Computed properties of Ti4C3Bi (P63/mmc)

The starting structure is a calculated one from the Open Quantum Materials Database.

Our DFT code relaxed the cell in r2SCAN, with our DFT code's soft PAW datasets, plane waves to 500 eV, Gaussian smearing of 0.1 eV. A copy was also relaxed with PBEsol (our DFT code), the machine-learned potential PET-OMat-S and the hybrid HSE06 (our DFT code).

Computing times, on virtual CPUs of a shared AMD EPYC server
Method | k-points | One run
r2SCAN (our DFT code) | 11×11×1 | 32 s on 1 CPU
r2SCAN (VASP) | 11×11×1 | not given
PBEsol (our DFT code) | 11×11×1 | 23 s on 1 CPU
r2SCAN+SOC (our DFT code) | 11×11×1 | 47 s on 2 CPUs
HSE06 (our DFT code) | 10×10×1 | 52 s on 4 CPUs
PET-OMat-S | n/a | under 1 s on 1 CPU
One run is the wall time to compute the 16-atom cell from scratch, at fixed geometry with those k-points, plus any analysis of its bands, orbitals and charges, which differs between methods.

The formation energy's elemental references include diamond-cubic C. HSE06 tends to make a metal's bands too wide and its moments too large, so a GGA is often nearer to measurement. The density of states is a broadened average over interpolated bands, and can be 20% or more from the value at the Fermi level itself. The k-mesh alone can make changes of about 3% in the density of states, so its trend here is hardly resolved.

{"space_group": "P63/mmc (No. 194)", "abc_angstrom": [3.174, 3.174, 23.67], "angles": [90, 90, 120], "sites": [["C", "2a", 0, 0, 0], ["C", "4f", 0.6667, 0.3333, 0.1062], ["Ti", "4e", 0, 0, 0.1483], ["Ti", "4f", 0.3333, 0.6667, 0.0496], ["Bi", "2c", 0.3333, 0.6667, 0.25]]}

Method | Formation energy (eV/atom) | Bulk modulus (GPa) | Density of states within 0.4 eV of E_F (states/eV per atom) | Shear modulus (GPa)
r2SCAN | −0.832 | n/a | 0.47 | n/a
PBEsol | −0.768 | 172 | 0.47 | 97
PET-OMat-S | −0.719 | 147 | n/a | 71
HSE06 | −0.814 | 161 | 0.38 | 96

At 0 K, PBEsol finds no imaginary vibration at the zone centre.